Relaxed structures from a DFT study of interstitial Al in GeAsSe (Pnna)

They can include metastable forms and reference structures, such as a clean host or a free molecule. Learned potentials proposed many of the starting structures, and made any amorphous part.

A periodic cell (1 Al, 32 As, 32 Ge and 32 Se atoms, charge +1), relaxed in r2SCAN+rVV10:
97
Lattice="10.1717 10.1885 0 10.1717 -10.1885 0 10.1717 0 -11.9088" pbc="T T T"
Al 14.079 0.066 -11.289
Se 20.695 -1.628 -10.571
Se 25.804 -1.615 -10.608
Se 17.504 1.464 -10.622
Se 22.529 1.561 -10.607
Se 27.639 1.571 -10.569
Se 20.65 8.636 -10.634
Se 12.058 1.81 -10.469
As 13.15 -4.269 -10.373
As 23.262 -4.228 -10.359
Se 15.911 -1.886 -10.44
As 14.84 4.215 -10.372
As 19.943 4.196 -10.382
As 18.199 5.942 -10.386
As 14.902 -6.01 -10.342
As 19.954 -5.996 -10.265
As 18.208 -4.237 -10.266
Ge 11.345 -0.008 -9.077
Ge 21.632 -0.026 -9.11
Ge 26.69 -0.019 -9.108
Ge 16.642 -0.066 -9.048
Ge 18.834 -7.665 -8.865
Ge 14.227 -2.66 -8.87
Ge 19.322 -2.564 -8.86
Ge 24.387 -2.561 -8.941
Ge 18.856 2.521 -8.949
Ge 23.932 2.521 -8.939
Ge 13.744 2.6 -8.89
Ge 19.279 7.623 -8.95
Ge 16.526 5.082 -8.775
Ge 21.618 5.071 -8.78
Ge 16.527 -5.125 -8.687
Ge 21.632 -5.094 -8.696
As 13.115 -0.884 -7.583
As 14.861 0.842 -7.59
As 7.992 -0.924 -7.494
As 23.299 -0.892 -7.501
As 19.998 0.9 -7.498
As 25.033 0.865 -7.503
As 18.281 -0.871 -7.408
As 9.726 0.832 -7.435
Se 10.565 -3.492 -7.309
Se 17.411 3.461 -7.308
Se 22.522 3.496 -7.28
Se 15.625 6.664 -7.274
Se 17.406 -6.731 -7.205
Se 15.572 -3.588 -7.16
Se 20.758 -3.489 -7.204
Se 12.424 3.559 -7.177
Se 14.861 -6.655 -4.7
Se 19.951 3.512 -4.667
Se 7.979 -3.51 -4.648
Se 13.036 -3.49 -4.639
Se 18.155 -3.497 -4.646
Se 9.808 3.513 -4.647
Se 14.908 3.506 -4.639
Se 13.095 6.692 -4.627
As 5.48 -0.884 -4.422
As 10.554 -0.878 -4.391
As 15.624 -0.864 -4.402
As 20.71 -0.877 -4.412
As 7.24 0.853 -4.447
As 12.306 0.863 -4.401
As 17.375 0.878 -4.407
As 22.447 0.882 -4.439
Ge 8.884 -5.095 -3.156
Ge 13.966 -5.082 -3.171
Ge 8.898 5.106 -3.158
Ge 6.178 2.608 -3.102
Ge 13.985 5.082 -3.143
Ge 11.189 -7.628 -3.003
Ge 6.576 -2.549 -2.982
Ge 11.649 -2.538 -2.955
Ge 16.734 -2.536 -2.991
Ge 11.215 2.549 -2.982
Ge 16.301 2.548 -2.958
Ge 11.625 7.623 -3.009
Ge 3.799 0.027 -2.868
Ge 8.89 0.012 -2.799
Ge 13.971 0.008 -2.781
Ge 19.046 0.009 -2.806
As 12.295 -5.964 -1.57
As 15.637 -4.212 -1.57
As 7.214 4.233 -1.574
As 10.549 -4.221 -1.548
As 12.31 4.218 -1.541
As 17.393 4.231 -1.535
As 10.563 5.964 -1.543
As 15.651 5.976 -1.55
Se 4.724 1.637 -1.377
Se 9.785 -8.578 -1.325
Se 7.965 -1.571 -1.312
Se 13.061 -1.582 -1.293
Se 18.135 -1.577 -1.318
Se 2.888 -1.51 -1.294
Se 9.794 1.609 -1.314
Se 14.876 1.608 -1.296

A periodic cell (1 Al, 32 As, 32 Ge and 32 Se atoms, charge -1), relaxed in r2SCAN+rVV10:
97
Lattice="10.1717 10.1885 0 10.1717 -10.1885 0 10.1717 0 -11.9088" pbc="T T T"
Al 16.286 -3.444 -11.652
As 15.057 -5.439 -10.613
Se 20.751 -1.687 -10.596
Se 15.197 -1.396 -10.593
Se 17.411 1.518 -10.633
Se 22.637 1.498 -10.615
Se 20.692 8.676 -10.606
Se 25.791 -1.673 -10.547
Se 27.516 1.537 -10.492
Se 12.323 1.639 -10.549
As 19.957 4.149 -10.428
As 14.888 4.177 -10.36
As 18.236 5.931 -10.398
As 19.931 -6.102 -10.252
As 23.281 -4.3 -10.343
As 13.015 -4.146 -10.349
As 18.241 -4.332 -10.086
Ge 21.691 -0.048 -9.151
Ge 16.535 -0.036 -9.102
Ge 11.38 0.057 -9.062
Ge 26.615 -0.08 -8.992
Ge 18.86 2.49 -9
Ge 24.144 2.548 -8.961
Ge 19.337 7.602 -8.959
Ge 19.378 -2.558 -8.889
Ge 24.371 -2.642 -8.898
Ge 13.798 2.541 -8.905
Ge 18.705 -7.683 -8.813
Ge 13.99 -2.532 -8.8
Ge 21.631 4.934 -8.78
Ge 16.567 5.073 -8.776
Ge 21.63 -5.168 -8.707
Ge 16.432 -5.082 -8.629
As 19.986 0.852 -7.575
As 8.027 -0.969 -7.482
As 23.217 -1.024 -7.483
As 18.221 -0.902 -7.514
As 14.893 0.866 -7.493
As 13.035 -0.781 -7.408
As 24.918 0.709 -7.393
As 9.697 0.845 -7.437
Se 10.597 -3.58 -7.339
Se 22.424 3.305 -7.309
Se 17.484 3.463 -7.314
Se 17.238 -6.756 -7.166
Se 20.716 -3.572 -7.214
Se 15.583 -3.361 -7.24
Se 12.419 3.479 -7.205
Se 15.654 6.619 -7.245
As 7.207 1.081 -4.771
Se 14.791 -6.647 -4.714
Se 18.129 -3.482 -4.658
Se 8.264 -3.403 -4.663
Se 14.85 3.445 -4.671
Se 19.986 3.487 -4.655
Se 12.926 6.52 -4.735
Se 13.015 -3.499 -4.625
As 10.688 -0.857 -4.561
As 5.596 -0.804 -4.603
Se 9.806 3.526 -4.648
As 22.444 0.87 -4.491
As 20.705 -0.882 -4.435
As 15.624 -0.843 -4.381
As 12.339 0.937 -4.379
As 17.39 0.882 -4.401
Ge 8.948 -5.079 -3.174
Ge 13.953 -5.083 -3.17
Ge 8.761 -0.09 -3.224
Ge 6.148 2.59 -3.156
Ge 13.849 4.999 -3.186
Ge 8.887 5.12 -3.173
Ge 11.653 7.612 -3.059
Ge 11.23 -7.657 -3
Ge 11.61 -2.516 -2.969
Ge 16.722 -2.531 -2.984
Ge 7.124 -2.017 -3.016
Ge 3.886 -0.003 -3.016
Ge 16.29 2.568 -2.989
Ge 11.096 2.476 -2.921
Ge 13.97 0.039 -2.765
Ge 19.064 0.003 -2.803
As 15.736 6.165 -2.128
As 17.339 4.34 -1.661
As 12.331 -5.996 -1.559
As 15.635 -4.22 -1.579
As 7.194 4.207 -1.624
As 10.535 6.011 -1.563
As 10.587 -4.256 -1.521
Se 2.988 -1.595 -1.502
Se 9.579 1.353 -1.477
Se 4.808 1.541 -1.475
As 12.21 4.191 -1.507
Se 9.814 -8.598 -1.318
Se 13.055 -1.574 -1.311
Se 18.133 -1.577 -1.317
Se 14.903 1.638 -1.288
Se 7.848 -2.115 -0.745

A periodic cell (1 Al, 32 As, 32 Ge and 32 Se atoms, charge -3), relaxed in r2SCAN+rVV10:
97
Lattice="10.1717 10.1885 0 10.1717 -10.1885 0 10.1717 0 -11.9088" pbc="T T T"
Se 21.866 -7.36 -11.324
Al 12.953 0.937 -10.941
Se 27.554 1.562 -10.687
Se 25.77 -1.631 -10.648
Se 22.559 1.565 -10.576
As 19.698 -5.77 -10.493
Se 20.674 -1.589 -10.533
Se 20.737 8.385 -10.479
As 23.336 -4.34 -10.42
Se 17.411 1.507 -10.406
As 14.852 -5.932 -10.261
Se 15.636 -1.559 -10.283
As 14.947 4.176 -10.336
As 19.962 4.199 -10.348
As 18.203 5.925 -10.345
As 13.122 -4.162 -10.238
As 18.002 -4.008 -10.2
Ge 11.553 -0.053 -9.177
Ge 26.701 -0.036 -9.175
Ge 18.866 -7.631 -9.104
Ge 21.643 -0.009 -9.07
Ge 13.987 2.252 -9.108
Ge 24.359 -2.608 -8.978
Ge 21.587 -5.243 -8.945
Ge 23.949 2.532 -8.897
Ge 18.89 2.553 -8.861
Ge 19.254 7.566 -8.866
Ge 19.34 -2.548 -8.789
Ge 16.597 -0.027 -8.767
Ge 14.17 -2.547 -8.68
Ge 16.546 5.074 -8.745
Ge 21.588 5.093 -8.709
Ge 16.491 -5.082 -8.621
As 9.825 0.879 -7.679
As 8.041 -0.833 -7.554
Se 12.331 3.226 -7.598
As 23.322 -0.917 -7.511
As 25.069 0.83 -7.522
As 20.064 0.933 -7.415
Se 17.505 -6.767 -7.325
Se 20.815 -3.661 -7.299
As 13.036 -0.879 -7.302
As 18.378 -0.862 -7.279
Se 15.652 6.713 -7.3
Se 10.434 -3.602 -7.162
As 14.89 0.858 -7.244
Se 22.511 3.475 -7.246
Se 17.51 3.557 -7.207
Se 15.572 -3.581 -7.055
Se 15.115 -6.583 -4.906
Se 12.95 6.32 -4.895
Se 13.145 -3.272 -4.818
Se 18.245 -3.485 -4.706
Se 14.915 3.328 -4.688
Se 19.952 3.522 -4.673
Se 7.924 -3.48 -4.609
Se 9.783 3.459 -4.609
As 20.855 -0.984 -4.463
As 15.652 -0.904 -4.474
As 17.426 0.804 -4.476
As 10.493 -0.861 -4.383
As 7.165 0.782 -4.372
As 12.253 0.87 -4.394
As 22.507 0.861 -4.362
As 5.338 -0.866 -4.194
Ge 13.981 -5.065 -3.459
Ge 13.935 4.954 -3.293
Ge 8.875 -5.093 -3.157
Ge 9.029 5.192 -3.159
Ge 11.678 -2.565 -3.073
Ge 16.771 -2.572 -3.053
Ge 6.21 2.675 -3.127
Ge 11.181 -7.654 -3.012
Ge 16.352 2.458 -3.005
Ge 12.146 7.717 -3.038
Ge 6.514 -2.572 -2.915
Ge 19.133 -0.107 -2.946
Ge 13.981 -0.032 -2.856
Ge 11.178 2.53 -2.924
Ge 8.841 -0.032 -2.734
Ge 3.695 0.084 -2.571
As 12.412 -5.954 -1.691
As 15.618 -4.241 -1.713
As 10.607 -4.232 -1.625
As 12.325 4.217 -1.558
As 17.352 4.21 -1.572
As 7.275 4.307 -1.632
As 15.537 5.892 -1.633
As 10.731 6.091 -1.64
Se 13.046 -1.611 -1.367
Se 18.189 -1.63 -1.392
Se 19.887 1.535 -1.422
Se 4.718 1.926 -1.426
Se 14.927 1.509 -1.335
Se 9.761 1.562 -1.252
Se 7.93 -1.629 -1.243
Se 2.828 -0.884 -0.6

A periodic cell (32 As, 32 Ge and 32 Se atoms), relaxed in r2SCAN+rVV10:
96
Lattice="10.1717 10.1885 0 10.1717 -10.1885 0 10.1717 0 -11.9088" pbc="T T T"
Se 15.645 -1.609 -10.575
Se 20.717 -1.597 -10.593
Se 25.809 -1.596 -10.602
Se 12.383 1.576 -10.602
Se 17.455 1.577 -10.585
Se 22.54 1.588 -10.587
Se 27.629 1.592 -10.599
Se 20.732 8.585 -10.6
As 19.962 -5.962 -10.351
As 23.307 -4.228 -10.361
As 14.883 4.216 -10.356
As 18.22 5.962 -10.361
As 14.877 -5.967 -10.336
As 13.134 -4.218 -10.341
As 18.212 -4.218 -10.347
As 19.965 4.214 -10.347
Ge 11.464 -0.006 -9.113
Ge 16.547 -0.006 -9.091
Ge 21.626 -0.002 -9.105
Ge 26.717 0.001 -9.115
Ge 18.867 -7.64 -8.935
Ge 14.228 -2.549 -8.902
Ge 19.311 -2.546 -8.915
Ge 24.395 -2.544 -8.934
Ge 13.78 2.548 -8.934
Ge 18.858 2.548 -8.923
Ge 23.946 2.548 -8.92
Ge 19.31 7.644 -8.936
Ge 21.633 -5.087 -8.753
Ge 16.545 5.103 -8.753
Ge 16.544 -5.086 -8.735
Ge 21.627 5.102 -8.744
As 8.048 -0.865 -7.509
As 13.131 -0.861 -7.492
As 18.225 -0.867 -7.483
As 23.305 -0.867 -7.503
As 9.797 0.879 -7.516
As 14.877 0.885 -7.498
As 19.966 0.885 -7.498
As 25.054 0.876 -7.506
Se 17.465 -6.682 -7.262
Se 10.547 -3.488 -7.259
Se 20.737 -3.492 -7.254
Se 12.364 3.502 -7.272
Se 17.447 3.511 -7.263
Se 22.535 3.51 -7.258
Se 15.635 6.696 -7.264
Se 15.638 -3.498 -7.235
Se 14.887 -6.69 -4.648
Se 7.982 -3.506 -4.635
Se 13.065 -3.505 -4.638
Se 18.173 -3.504 -4.633
Se 9.812 3.492 -4.63
Se 14.883 3.486 -4.629
Se 19.968 3.495 -4.644
Se 13.07 6.676 -4.628
As 5.483 -0.874 -4.401
As 10.557 -0.874 -4.386
As 15.652 -0.875 -4.394
As 20.741 -0.884 -4.389
As 7.229 0.872 -4.405
As 12.305 0.87 -4.388
As 17.398 0.873 -4.4
As 22.481 0.867 -4.405
Ge 8.893 -5.099 -3.152
Ge 13.982 -5.096 -3.155
Ge 8.901 5.09 -3.147
Ge 13.979 5.084 -3.143
Ge 11.22 -7.639 -2.982
Ge 6.571 -2.548 -2.973
Ge 11.658 -2.547 -2.97
Ge 16.756 -2.544 -2.975
Ge 11.218 2.544 -2.954
Ge 16.305 2.542 -2.963
Ge 6.133 2.552 -2.98
Ge 11.669 7.642 -2.959
Ge 3.815 0.01 -2.8
Ge 8.889 0.005 -2.786
Ge 13.984 0 -2.789
Ge 19.074 0.009 -2.794
As 10.563 -4.223 -1.552
As 15.649 -4.212 -1.555
As 12.312 -5.966 -1.549
As 7.221 4.228 -1.546
As 12.309 4.226 -1.529
As 17.397 4.225 -1.54
As 10.565 5.975 -1.542
As 15.649 5.968 -1.548
Se 9.813 -8.588 -1.306
Se 2.916 -1.577 -1.305
Se 7.974 -1.586 -1.304
Se 13.07 -1.59 -1.306
Se 18.162 -1.58 -1.309
Se 4.718 1.608 -1.313
Se 9.795 1.597 -1.293
Se 14.891 1.591 -1.295

A periodic cell (1 Al, 32 As, 32 Ge and 32 Se atoms, charge -2, atomic moments summing to 0.5 μB), relaxed in r2SCAN+rVV10:
97
Lattice="10.1717 10.1885 0 10.1717 -10.1885 0 10.1717 0 -11.9088" pbc="T T T"
Se 21.881 -7.537 -11.27
Al 13.213 0.852 -11.005
Se 25.797 -1.628 -10.658
Se 27.535 1.581 -10.741
As 19.759 -5.762 -10.562
Se 20.665 -1.565 -10.568
Se 22.538 1.593 -10.582
Se 20.786 8.331 -10.53
As 23.341 -4.302 -10.43
Se 17.359 1.54 -10.396
As 14.858 -5.946 -10.274
As 18.013 -4.02 -10.275
Se 15.437 -1.448 -10.346
As 14.926 4.193 -10.318
As 19.928 4.184 -10.301
As 18.178 5.921 -10.316
As 13.121 -4.188 -10.221
Ge 11.661 -0.088 -9.311
Ge 18.901 -7.629 -9.197
Ge 26.732 -0.018 -9.201
Ge 21.619 0.009 -9.092
Ge 13.913 2.29 -9.086
Ge 21.588 -5.2 -8.956
Ge 24.364 -2.577 -8.993
Ge 19.32 -2.549 -8.851
Ge 23.948 2.533 -8.905
Ge 19.28 7.573 -8.891
Ge 16.505 0.002 -8.786
Ge 18.827 2.56 -8.826
Ge 16.528 -5.095 -8.673
Ge 14.138 -2.566 -8.658
Ge 16.511 5.091 -8.708
Ge 21.584 5.071 -8.69
As 9.924 0.904 -7.813
As 8.119 -0.78 -7.609
Se 12.287 3.29 -7.569
As 23.313 -0.892 -7.536
As 25.081 0.832 -7.549
Se 17.574 -6.765 -7.38
As 18.308 -0.891 -7.351
As 20.002 0.904 -7.44
Se 20.789 -3.627 -7.325
As 12.996 -0.89 -7.301
Se 15.603 6.735 -7.271
Se 10.443 -3.592 -7.171
As 14.836 0.859 -7.208
Se 22.52 3.458 -7.234
Se 17.474 3.579 -7.159
Se 15.654 -3.551 -7.114
Se 15.078 -6.627 -4.824
Se 13.164 -3.317 -4.816
Se 18.226 -3.49 -4.652
Se 14.824 3.55 -4.658
Se 19.995 3.5 -4.653
Se 7.968 -3.491 -4.58
Se 9.833 3.5 -4.612
As 15.629 -0.903 -4.494
As 17.344 0.867 -4.521
Se 13.09 6.753 -4.523
As 10.503 -0.86 -4.406
As 20.756 -0.915 -4.424
As 7.229 0.841 -4.381
As 12.251 0.881 -4.428
As 22.489 0.861 -4.416
As 5.462 -0.888 -4.341
Ge 13.974 -5.068 -3.394
Ge 8.917 -5.11 -3.142
Ge 11.693 -2.566 -3.093
Ge 16.283 2.544 -3.055
Ge 8.903 5.104 -3.143
Ge 13.974 5.101 -3.094
Ge 11.229 -7.654 -2.979
Ge 16.744 -2.541 -3.021
Ge 6.158 2.604 -3.045
Ge 6.567 -2.547 -2.9
Ge 13.969 -0.009 -2.89
Ge 19.02 0.031 -2.929
Ge 11.216 2.541 -2.93
Ge 11.64 7.688 -2.873
Ge 3.799 0.048 -2.769
Ge 8.881 -0.002 -2.75
As 15.601 -4.219 -1.67
As 12.429 -5.969 -1.615
As 10.643 -4.232 -1.61
As 17.403 4.174 -1.564
As 7.202 4.268 -1.565
As 12.296 4.231 -1.495
As 15.668 5.933 -1.499
As 10.542 5.97 -1.499
Se 13.061 -1.591 -1.398
Se 18.169 -1.556 -1.388
Se 19.946 1.541 -1.371
Se 14.885 1.569 -1.382
Se 9.782 1.603 -1.264
Se 4.694 1.666 -1.29
Se 7.962 -1.569 -1.24
Se 2.827 -1.407 -1.171

A periodic cell (1 Al, 32 As, 32 Ge and 32 Se atoms, atomic moments summing to 0.6 μB), relaxed in r2SCAN+rVV10:
97
Lattice="10.1717 10.1885 0 10.1717 -10.1885 0 10.1717 0 -11.9088" pbc="T T T"
Al 21.76 -6.792 -11.595
As 23.068 -4.795 -10.603
Se 25.642 -1.624 -10.611
Se 17.455 1.506 -10.58
Se 22.502 1.639 -10.566
Se 27.594 1.555 -10.628
Se 20.684 8.602 -10.59
Se 15.649 -1.652 -10.548
Se 20.775 -1.577 -10.527
Se 12.624 1.347 -10.546
As 14.844 -5.935 -10.361
As 13.08 -4.208 -10.356
As 19.891 4.216 -10.351
As 18.15 5.976 -10.367
As 18.195 -4.159 -10.324
As 14.919 4.085 -10.316
As 19.841 -5.967 -10.09
Ge 26.592 -0.047 -9.173
Ge 16.571 -0.059 -9.056
Ge 24.12 -2.611 -8.952
Ge 11.388 -0.063 -9.022
Ge 21.664 0.044 -9.028
Ge 18.715 -7.729 -8.88
Ge 14.181 -2.568 -8.899
Ge 19.368 -2.526 -8.869
Ge 18.799 2.552 -8.913
Ge 23.926 2.597 -8.916
Ge 19.235 7.644 -8.943
Ge 13.881 2.497 -8.792
Ge 21.57 5.106 -8.759
Ge 16.5 -5.067 -8.745
Ge 16.469 5.184 -8.722
Ge 21.648 -5.128 -8.641
As 7.919 -0.905 -7.535
As 9.694 0.839 -7.466
As 19.943 0.918 -7.477
As 25.07 0.967 -7.508
As 13.089 -0.923 -7.438
As 18.247 -0.871 -7.435
As 23.351 -0.75 -7.423
As 14.906 0.779 -7.412
Se 10.492 -3.476 -7.279
Se 17.351 3.517 -7.285
Se 15.616 6.811 -7.27
Se 17.394 -6.652 -7.239
Se 15.607 -3.494 -7.229
Se 20.752 -3.503 -7.182
Se 12.317 3.367 -7.223
Se 22.528 3.573 -7.247
Se 13.118 -3.368 -4.775
Se 14.982 -6.654 -4.748
Se 7.917 -3.509 -4.702
Se 19.841 3.459 -4.719
Se 18.169 -3.478 -4.614
Se 9.797 3.507 -4.634
Se 14.887 3.504 -4.626
Se 13.096 6.702 -4.639
As 22.469 0.84 -4.505
As 5.471 -0.86 -4.408
As 15.667 -0.869 -4.353
As 20.691 -0.889 -4.412
As 10.564 -0.822 -4.431
As 7.228 0.873 -4.395
As 12.333 0.901 -4.387
As 17.397 0.869 -4.395
Ge 14.173 -4.936 -3.36
Ge 11.22 -7.616 -3.162
Ge 8.844 -5.087 -3.224
Ge 11.697 -2.494 -3.056
Ge 8.906 5.111 -3.144
Ge 13.981 5.103 -3.148
Ge 6.568 -2.539 -2.995
Ge 16.306 2.549 -2.965
Ge 6.145 2.588 -3.006
Ge 11.218 2.565 -2.961
Ge 11.657 7.659 -2.997
Ge 16.828 -2.476 -2.907
Ge 3.782 0.037 -2.839
Ge 8.909 0.013 -2.795
Ge 13.994 0.015 -2.772
Ge 19.121 0.122 -2.749
As 12.37 -5.86 -1.955
As 10.58 -4.203 -1.697
As 15.676 -4.185 -1.558
As 17.396 4.256 -1.553
As 15.643 5.995 -1.553
As 7.233 4.239 -1.546
As 12.309 4.246 -1.536
As 10.57 5.998 -1.547
Se 4.687 1.656 -1.365
Se 8.018 -1.615 -1.336
Se 13.059 -1.602 -1.324
Se 2.875 -1.535 -1.329
Se 18.238 -1.511 -1.266
Se 9.809 1.6 -1.295
Se 14.879 1.62 -1.285
Se 10.036 -8.231 -1.177

A periodic cell (1 Al, 32 As, 32 Ge and 32 Se atoms, charge +2, atomic moments summing to 0.6 μB), relaxed in r2SCAN+rVV10:
97
Lattice="10.1717 10.1885 0 10.1717 -10.1885 0 10.1717 0 -11.9088" pbc="T T T"
Al 14.18 0.032 -11.676
Se 20.724 -1.578 -10.596
Se 25.818 -1.596 -10.631
Se 22.545 1.603 -10.615
Se 27.625 1.598 -10.641
Se 20.79 8.606 -10.6
Se 15.653 -1.479 -10.467
Se 12.551 1.483 -10.536
Se 17.442 1.573 -10.54
As 14.891 -5.949 -10.369
As 19.96 -5.935 -10.388
As 13.156 -4.19 -10.37
As 18.231 -4.191 -10.374
As 23.313 -4.219 -10.37
As 19.977 4.24 -10.396
As 18.236 5.996 -10.4
As 14.895 4.233 -10.344
Ge 26.714 0.01 -9.151
Ge 21.652 0.016 -9.119
Ge 18.85 -7.622 -8.984
Ge 24.407 -2.526 -8.951
Ge 11.465 -0.072 -9.004
Ge 23.954 2.561 -8.955
Ge 19.322 7.657 -8.954
Ge 19.337 -2.528 -8.914
Ge 16.638 0.092 -8.894
Ge 18.903 2.593 -8.923
Ge 16.567 -5.086 -8.776
Ge 21.625 -5.068 -8.778
Ge 14.15 -2.581 -8.797
Ge 13.905 2.622 -8.787
Ge 16.581 5.146 -8.769
Ge 21.634 5.115 -8.778
As 8.048 -0.847 -7.542
As 23.324 -0.849 -7.521
As 9.777 0.921 -7.518
As 20.029 0.932 -7.492
As 25.067 0.898 -7.537
As 13.141 -0.858 -7.37
As 18.328 -0.852 -7.395
Se 17.468 -6.673 -7.292
Se 10.561 -3.476 -7.283
Se 20.741 -3.501 -7.256
Se 15.738 -3.433 -7.282
As 14.903 0.914 -7.344
Se 12.272 3.448 -7.311
Se 17.466 3.547 -7.275
Se 22.557 3.54 -7.29
Se 15.648 6.715 -7.28
Se 19.934 3.515 -4.679
Se 13.086 6.712 -4.674
Se 14.889 -6.718 -4.621
Se 8.004 -3.461 -4.638
Se 13.091 -3.511 -4.641
Se 18.114 -3.539 -4.62
Se 9.785 3.48 -4.621
Se 14.877 3.52 -4.639
As 5.499 -0.878 -4.466
As 20.597 -0.871 -4.544
As 22.391 0.863 -4.545
As 10.572 -0.875 -4.386
As 15.642 -0.872 -4.363
As 7.269 0.849 -4.437
As 12.309 0.88 -4.375
As 17.367 0.89 -4.398
Ge 8.884 -5.083 -3.168
Ge 13.965 5.117 -3.16
Ge 11.196 -7.637 -3.05
Ge 13.979 -5.09 -3.139
Ge 6.278 2.612 -3.075
Ge 8.896 5.085 -3.133
Ge 11.535 7.645 -3.117
Ge 6.566 -2.537 -2.988
Ge 11.678 -2.547 -2.977
Ge 3.737 -0.001 -2.994
Ge 16.285 2.568 -2.971
Ge 16.746 -2.542 -2.945
Ge 11.211 2.551 -2.949
Ge 8.914 -0.002 -2.783
Ge 13.979 0.018 -2.769
Ge 19.047 0.004 -2.827
As 12.272 -5.97 -1.579
As 10.554 -4.211 -1.57
As 17.39 4.247 -1.557
As 10.548 5.982 -1.558
As 15.644 5.985 -1.561
As 15.634 -4.213 -1.528
Se 4.534 1.707 -1.463
As 7.219 4.235 -1.511
As 12.3 4.25 -1.548
Se 9.849 -8.619 -1.35
Se 13.069 -1.587 -1.301
Se 18.172 -1.573 -1.305
Se 3.004 -1.516 -1.278
Se 7.918 -1.538 -1.298
Se 9.781 1.606 -1.289
Se 14.88 1.626 -1.294

A periodic cell (1 Al, 16 As, 16 Ge and 16 Se atoms, charge +3), relaxed in r2SCAN+rVV10:
49
Lattice="10.1717 0 0 0 10.1885 0 0 0 11.9088" pbc="T T T"
Al 0.944 2.929 0.139
Se 2.424 1.373 1.249
Se 5.527 8.537 1.222
Se 7.303 1.611 1.316
Se 0.411 8.547 1.297
As 4.726 4.212 1.522
As 2.951 5.914 1.534
As 8.109 5.879 1.494
As 9.838 4.176 1.902
Ge 6.401 10.13 2.735
Ge 1.232 10.123 2.839
Ge 4.072 7.643 2.887
Ge 9.157 7.593 2.945
Ge 3.717 2.574 3.029
Ge 8.592 2.455 3.115
Ge 6.373 5.109 3.129
Ge 1.434 5.159 3.321
As 4.742 0.813 4.373
As 7.999 9.215 4.379
As 2.958 9.26 4.368
As 9.748 0.8 4.471
Se 5.44 6.704 4.592
Se 2.204 3.389 4.654
Se 7.201 3.541 4.689
Se 0.345 6.702 4.706
Se 9.74 3.645 7.091
Se 7.856 6.763 7.229
Se 4.666 3.449 7.323
Se 2.848 6.606 7.274
As 2.179 0.912 7.494
As 7.239 0.905 7.52
As 0.434 9.339 7.504
As 5.46 9.367 7.547
Ge 0.962 2.654 8.691
Ge 8.817 5.171 8.655
Ge 3.914 5.138 8.752
Ge 1.51 7.672 8.937
Ge 6.136 2.552 8.988
Ge 6.534 7.691 8.974
Ge 8.878 10.093 9.08
Ge 3.803 0.055 9.169
As 1.96 4.312 10.201
As 7.22 4.287 10.34
As 0.256 6.068 10.309
Se 9.58 1.888 10.417
As 5.465 6.002 10.414
Se 2.906 8.602 10.613
Se 8.032 8.565 10.638
Se 4.745 1.612 10.673

A periodic cell (1 Al, 32 As, 32 Ge and 32 Se atoms, charge +3), relaxed in r2SCAN+rVV10:
97
Lattice="10.1717 10.1885 0 10.1717 -10.1885 0 10.1717 0 -11.9088" pbc="T T T"
Al 21.294 -7.268 -11.751
Se 15.7 -1.689 -10.627
Se 20.766 -1.652 -10.602
Se 25.805 -1.598 -10.65
Se 12.595 1.364 -10.622
Se 17.454 1.558 -10.628
Se 22.523 1.577 -10.627
Se 27.651 1.59 -10.585
Se 20.692 8.587 -10.621
As 14.877 -5.993 -10.393
As 13.126 -4.253 -10.39
As 18.234 -4.252 -10.419
As 14.889 4.215 -10.362
As 19.971 4.184 -10.362
As 18.229 5.932 -10.384
As 23.297 -4.239 -10.348
As 19.978 -5.989 -10.042
Ge 16.584 -0.059 -9.158
Ge 11.398 -0.096 -9.052
Ge 21.63 -0.008 -9.131
Ge 26.703 -0.031 -9.13
Ge 14.239 -2.597 -8.966
Ge 19.33 -2.571 -8.952
Ge 24.407 -2.523 -8.96
Ge 18.85 2.519 -8.951
Ge 23.939 2.531 -8.967
Ge 13.887 2.578 -8.854
Ge 19.294 7.606 -8.943
Ge 18.787 -7.743 -8.809
Ge 16.528 -5.109 -8.784
Ge 16.566 5.1 -8.762
Ge 21.635 5.079 -8.767
Ge 21.762 -5.039 -8.605
As 8 -0.931 -7.505
As 13.148 -0.924 -7.526
As 18.226 -0.907 -7.521
As 23.303 -0.866 -7.523
As 14.924 0.813 -7.529
As 19.957 0.854 -7.53
As 25.049 0.876 -7.534
As 9.766 0.804 -7.426
Se 10.567 -3.494 -7.287
Se 15.656 -3.512 -7.283
Se 17.412 3.466 -7.295
Se 22.56 3.498 -7.285
Se 15.615 6.683 -7.291
Se 17.428 -6.648 -7.226
Se 20.674 -3.517 -7.202
Se 12.366 3.405 -7.24
Se 19.892 3.61 -4.81
Se 7.897 -3.444 -4.716
Se 13.072 6.688 -4.656
Se 14.834 -6.703 -4.593
Se 12.99 -3.592 -4.594
Se 18.116 -3.504 -4.603
Se 9.803 3.504 -4.646
Se 14.872 3.476 -4.645
As 22.471 0.864 -4.459
As 10.564 -0.854 -4.404
As 15.627 -0.884 -4.353
As 20.732 -0.889 -4.383
As 5.437 -0.841 -4.411
As 7.204 0.887 -4.406
As 12.32 0.882 -4.385
As 17.373 0.858 -4.377
Ge 8.791 -5.038 -3.253
Ge 11.147 -7.554 -3.229
Ge 13.958 5.083 -3.17
Ge 14.097 -5.038 -3.126
Ge 8.9 5.089 -3.148
Ge 6.528 -2.517 -2.997
Ge 11.64 -2.498 -2.951
Ge 6.14 2.55 -2.953
Ge 11.207 2.554 -2.968
Ge 16.267 2.553 -2.956
Ge 11.677 7.623 -2.976
Ge 16.739 -2.542 -2.924
Ge 19.026 -0.106 -2.808
Ge 3.792 0.041 -2.793
Ge 8.886 0.019 -2.807
Ge 13.966 0.02 -2.755
As 12.127 -5.889 -1.696
As 10.402 -4.131 -1.591
As 17.353 4.282 -1.587
As 10.566 5.967 -1.551
As 15.598 6.004 -1.576
Se 9.624 -8.322 -1.477
As 15.679 -4.218 -1.451
As 7.247 4.21 -1.523
As 12.309 4.22 -1.541
Se 7.993 -1.609 -1.347
Se 13.069 -1.599 -1.285
Se 2.874 -1.548 -1.316
Se 4.7 1.625 -1.294
Se 9.786 1.606 -1.309
Se 14.887 1.603 -1.266
Se 18.163 -1.599 -1.236
